Relaxed structures: IrCo6Ni5

Films of IrCo6Ni5 with (001) faces were cut to different thicknesses. Each has the bulk's composition, and bare surfaces. Indices refer to the conventional cell of the ordered crystal (Immm). On the tetragonal axes of the simpler crystal in which Ni and Ir aren't told apart, (001) is of the type {110}. The in-plane lattice was held at the bulk's, and all atoms relaxed.

IrCo6Ni5 (Immm), spin-polarized, relaxed in r2SCAN:
{"group": "Immm", "cell": {"a": 3.559, "b": 7.243, "c": 10.283}, "sites": [["Co", "4g", 0, 0.2454, 0], ["Co", "8l", 0, 0.2528, 0.3312], ["Ir", "2c", 0, 0, 0.5], ["Ni", "2b", 0, 0.5, 0.5], ["Ni", "4i", 0, 0, 0.165], ["Ni", "4j", 0, 0.5, 0.1732]]}

IrCo6Ni5 (Immm), spin-polarized, relaxed in PBEsol:
{"group": "Immm", "cell": {"a": 3.483, "b": 7.104, "c": 10.447}, "sites": [["Co", "4g", 0, 0.2448, 0], ["Co", "8l", 0, 0.2527, 0.331], ["Ir", "2c", 0, 0, 0.5], ["Ni", "2b", 0, 0.5, 0.5], ["Ni", "4i", 0, 0, 0.1644], ["Ni", "4j", 0, 0.5, 0.1714]]}

The (001) surface of IrCo6Ni5 (Immm), 5.2 Å film, spin-polarized, relaxed in r2SCAN:
12
Lattice="3.5572 0 0 0 7.2432 0 0 0 16.5815" pbc="T T F"
Ni 1.779 0 6.551
Co 0 1.87 6.575
Ni 1.779 3.622 6.626
Co 0 5.373 6.575
Ir 0 0 8.291
Co 1.779 1.857 8.291
Ni 0 3.622 8.291
Co 1.779 5.386 8.291
Ni 1.779 0 10.03
Co 0 1.87 10.007
Ni 1.779 3.622 9.955
Co 0 5.373 10.007

The (001) surface of IrCo6Ni5 (Immm), 5.2 Å film, spin-polarized, relaxed in PBEsol:
12
Lattice="3.4826 0 0 0 7.1043 0 0 0 16.5815" pbc="T T F"
Ni 1.741 0 6.564
Co 0 1.836 6.582
Ni 1.741 3.552 6.621
Co 0 5.268 6.582
Ir 0 0 8.291
Co 1.741 1.823 8.291
Ni 0 3.552 8.291
Co 1.741 5.281 8.291
Ni 1.741 0 10.017
Co 0 1.836 9.999
Ni 1.741 3.552 9.96
Co 0 5.268 9.999

The (001) surface of IrCo6Ni5 (Immm), 10.4 Å film, spin-polarized, relaxed in r2SCAN:
24
Lattice="3.5572 0 0 0 7.2432 0 0 0 21.8047" pbc="T T F"
Ni 1.779 0 6.568
Co 0 1.897 6.606
Co 0 5.346 6.606
Ni 1.779 3.622 6.692
Ir 0 0 8.281
Co 1.779 1.847 8.318
Co 1.779 5.396 8.318
Ni 0 3.622 8.361
Ni 1.779 3.622 10.046
Ni 1.779 0 10.095
Co 0 1.822 10.066
Co 0 5.422 10.066
Co 1.779 1.8 11.738
Ni 0 3.622 11.709
Co 1.779 5.443 11.738
Ni 0 0 11.759
Ni 1.779 0 13.444
Co 0 1.774 13.486
Ir 1.779 3.622 13.524
Co 0 5.469 13.486
Ni 0 0 15.113
Co 1.779 1.725 15.199
Ni 0 3.622 15.236
Co 1.779 5.518 15.199

The (001) surface of IrCo6Ni5 (Immm), 10.4 Å film, spin-polarized, relaxed in PBEsol:
24
Lattice="3.4826 0 0 0 7.1043 0 0 0 21.8047" pbc="T T F"
Ni 1.741 0 6.535
Co 0 1.852 6.591
Co 0 5.252 6.591
Ni 1.741 3.552 6.651
Ir 0 0 8.25
Co 1.741 1.815 8.258
Ni 0 3.552 8.326
Co 1.741 5.29 8.258
Ni 1.741 3.552 10.027
Ni 1.741 0 10.072
Co 0 1.788 10.071
Co 0 5.316 10.071
Co 1.741 1.764 11.734
Ni 0 3.552 11.733
Co 1.741 5.34 11.734
Ni 0 0 11.777
Ni 1.741 0 13.478
Co 0 1.738 13.546
Co 0 5.367 13.546
Ir 1.741 3.552 13.554
Ni 0 0 15.154
Co 1.741 1.7 15.214
Co 1.741 5.404 15.214
Ni 0 3.552 15.27

The (001) surface of IrCo6Ni5 (Immm), 15.7 Å film, spin-polarized, relaxed in r2SCAN:
36
Lattice="3.5572 0 0 0 7.2432 0 0 0 27.0279" pbc="T T F"
Ni 1.779 0 6.611
Co 0 1.897 6.651
Ni 1.779 3.622 6.738
Co 0 5.347 6.651
Ir 0 0 8.318
Co 1.779 1.847 8.364
Ni 0 3.622 8.402
Co 1.779 5.396 8.364
Ni 1.779 0 10.14
Co 0 1.817 10.106
Ni 1.779 3.622 10.082
Co 0 5.426 10.106
Ni 0 3.622 11.732
Ni 0 0 11.817
Co 1.779 1.788 11.776
Co 1.779 5.455 11.776
Ni 1.779 0 13.514
Co 0 1.778 13.514
Ir 1.779 3.622 13.514
Co 0 5.465 13.514
Ni 0 0 15.211
Co 1.779 1.788 15.252
Ni 0 3.622 15.296
Co 1.779 5.455 15.252
Ni 1.779 0 16.888
Co 0 1.817 16.922
Ni 1.779 3.622 16.946
Co 0 5.426 16.922
Ni 0 3.622 18.625
Ir 0 0 18.71
Co 1.779 1.847 18.664
Co 1.779 5.396 18.664
Ni 1.779 3.622 20.29
Ni 1.779 0 20.417
Co 0 1.897 20.376
Co 0 5.347 20.376

The (001) surface of IrCo6Ni5 (Immm), 15.7 Å film, spin-polarized, relaxed in PBEsol:
36
Lattice="3.4826 0 0 0 7.1043 0 0 0 27.0279" pbc="T T F"
Ni 1.741 0 6.536
Co 0 1.85 6.586
Ni 1.741 3.552 6.645
Co 0 5.254 6.586
Ir 0 0 8.253
Co 1.741 1.817 8.259
Ni 0 3.552 8.322
Co 1.741 5.288 8.259
Ni 1.741 3.552 10.025
Ni 1.741 0 10.073
Co 0 1.786 10.065
Co 0 5.318 10.065
Co 1.741 1.756 11.744
Ni 0 3.552 11.724
Co 1.741 5.348 11.744
Ni 0 0 11.793
Ni 1.741 0 13.514
Co 0 1.738 13.514
Ir 1.741 3.552 13.514
Co 0 5.366 13.514
Ni 0 0 15.234
Co 1.741 1.756 15.284
Ni 0 3.552 15.304
Co 1.741 5.348 15.284
Ni 1.741 0 16.955
Co 0 1.786 16.963
Ni 1.741 3.552 17.003
Co 0 5.318 16.963
Ni 0 3.552 18.706
Ir 0 0 18.775
Co 1.741 1.817 18.769
Co 1.741 5.288 18.769
Co 0 1.85 20.442
Ni 1.741 3.552 20.383
Co 0 5.254 20.442
Ni 1.741 0 20.492
